Computed properties of TiCoNiAg (P4mm)

This crystal was modelled from TiCoNiAl (P4mm; itself made from NiAl by substitution) by replacing Al by Ag.

The geometry is from PBE (VASP, 450 eV cutoff) under symmetry constraints. Single-point runs followed with r2SCAN (VASP).

Computing times, on virtual CPUs of a shared server
Method | k-points | One run
PBE (VASP) | 12×12×7 | 3.1 min on 1 CPU
r2SCAN (VASP) | 12×12×7 | 7.8 min on 2 CPUs
One run is the wall time to compute the 4-atom cell from scratch, at fixed geometry with those k-points, plus any analysis of its bands, orbitals and charges, which differs between methods.

The plasma energy is the unscreened one, from the bands' slopes on the Fermi surface, which was sampled on a fine grid of its own, and not on the k-mesh. It is not the plasmon's energy, which is shifted by transitions between bands. Among metals that have been measured, Drude fits to optical data mostly come within 10% of such values for simple and noble metals. They are up to about 40% lower for transition metals and their compounds, and lower still for strongly correlated ones. The mean over directions is a root mean square. Bulk TiCoNiAg was computed with parallel spins. At its relaxed geometry under PBE, the lower of two antiparallel starts ends within 15 meV per magnetic atom, so the true order is left open.

The crystal is tetragonal, P4mm (No. 99), with a = 3.043 Å, c = 5.895 Å. Its sites are Ag 1b (1/2, 1/2, 0.748); Ti 1b (1/2, 1/2, 0.244); Co 1a (0, 0, 0.033); Ni 1a (0, 0, 0.475).

Method | Formation energy (eV/atom) | Spin moment per atom (μB) | Volume per atom (Å³) | Drude plasma energy (mean over directions), in eV
PBE | −0.139 | 0.04 | 13.64 | 2.49
r2SCAN | n/a | 0.11 | n/a | n/a

It has no band gap in PBE. The machine-learned potential SevenNet-0 has no result, as it relaxes the parent to another structure. The force field EAM has no result, as it relaxes the crystal to another structure.